Computed properties of CoNiAsSb (P3m1)

The starting structure is that of NiAs (P6_3/mmc), with half of the Ni replaced by Co and half of the As replaced by Sb in one ordered arrangement.

The geometry is from PBEsol (Quantum ESPRESSO, 45 Ry cutoff) under symmetry constraints. Values from the machine-learned potential SevenNet-l3i5 follow a separate relaxation.

Computing times, on virtual CPUs of a shared server
Method | k-points | One run
PBEsol (Quantum ESPRESSO) | 12×12×8 | 75 s on 4 CPUs
SevenNet-l3i5 | n/a | under 1 s on 1 CPU
One run is the wall time to compute the 4-atom cell from scratch, at fixed geometry with those k-points, plus any analysis of its bands, orbitals and charges, which differs between methods.

The density of states is a broadened average over interpolated bands, and can be 20% or more from the value at the Fermi level itself. The properties listed below are for a state with no moment on Co or Ni. The Fermi velocity is from interpolated bands, which at times puts it 10 to 20% too low.

The crystal is trigonal (P3m1). Its primitive cell in POSCAR format:
CoNiAsSb
1.0
3.7248 0 0
-1.8624 3.2258 0
0 0 5.0287
Co Ni As Sb
1 1 1 1
Direct
0 0 0.9859
0 0 0.5098
0.6667 0.3333 0.7614
0.3333 0.6667 0.2428

Property | Method and value
Formation energy (eV/atom) | PBEsol gives −0.226, SevenNet-l3i5 gives −0.230
Volume per atom (Å³) | PBEsol gives 15.11, SevenNet-l3i5 gives 15.89
Bulk modulus (GPa) | SevenNet-l3i5 gives 127
Density of states at E_F (states/eV per atom) | PBEsol gives 0.62
Mean Fermi velocity (10⁵ m/s) | PBEsol gives 4.7

It has no band gap in PBEsol, and the states at the Fermi level are mainly Co d and Ni d.

At 0 K, SevenNet-l3i5 finds a vibration that is very soft or unstable.